Ta3Cr2AlB5 (P63/mmc)

The starting structure is that of Hf3Al3C5 (P63/mmc), with the Al on one of its sites replaced by Cr, C replaced by B, and Hf replaced by Ta.

VASP relaxed the atoms and the lattice in PBE, with PBE PAW potentials (B, Al, Cr_pv, Ta_pv), a 520 eV cutoff, Gaussian smearing of 0.1 eV and 9×9×1 k-points along the computed cell's own vectors. The spins are collinear and spin–orbit coupling is left out, so no moment has an orbital part. An atom's moment is the part within a sphere round it, so the atoms' moments needn't add up to the cell's.

Computing times, on virtual CPUs of a shared Intel Xeon server
Method | k-points | Work | Runs | Total CPU time
PBE (VASP) | 9×9×1 | 1 cell of 22 atoms, relaxed | 4 | 71 min
A total includes any relaxation, mostly from another method's geometry, and further runs for band edges, spin states, other properties or references, whose cells and meshes can differ.

The PBE formation energy is against the pure elements, each relaxed by the same method, and has no fitted corrections. In a test on known compounds, such values lay typically 0.05 eV per atom from measured enthalpies, and over 0.18 in one case of ten. It doesn't show whether the crystal is stable against other compounds.

The crystal is hexagonal (P63/mmc). Its 22-atom cell in fractional coordinates:
a, b, c = 3.327, 3.327, 27.108 Å; α, β, γ = 90°, 90°, 120°
B 0.6667 0.3333 0.5479
B 0 0 0.3539
B 0 0 0.8539
B 0.3333 0.6667 0.4521
B 0.3333 0.6667 0.0479
B 0.6667 0.3333 0.9521
B 0 0 0.1461
B 0 0 0.6461
B 0.3333 0.6667 0.25
B 0.6667 0.3333 0.75
Al 0 0 0.25
Al 0 0 0.75
Cr 0.3333 0.6667 0.322
Cr 0.6667 0.3333 0.822
Cr 0.6667 0.3333 0.678
Cr 0.3333 0.6667 0.178
Ta 0.6667 0.3333 0.0939
Ta 0.6667 0.3333 0.4061
Ta 0.3333 0.6667 0.5939
Ta 0.3333 0.6667 0.9061
Ta 0 0 0.5
Ta 0 0 0

Spin moments in μB, in the same order of atoms:
PBE: 0.00 0.00 0.00 0.00 0.00 0.00 0.00 0.00 0.00 0.00 0.00 0.00 0.00 0.00 0.00 0.00 0.00 0.00 0.00 0.00 0.00 0.00

Net spin moment of the 22-atom cell: PBE gives 0.00 μB
Formation energy: PBE gives −0.251 eV/atom
Volume: PBE gives 11.81 Å³ per atom

In PBE the state given has no atom with a moment of 0.1 μB or more, and no gap or one of under 0.1 eV. Its spins started with sizes of 3 μB on Cr. The crystal was first relaxed from a start with parallel spins, and two other patterns of signs were then tried at that geometry. Both ended with much the same moments as the first. An order that wasn't tried may lie lower. The relaxation kept the symmetry of the atoms and their starting spins. Any distortions of under 0.02 Å were then averaged out.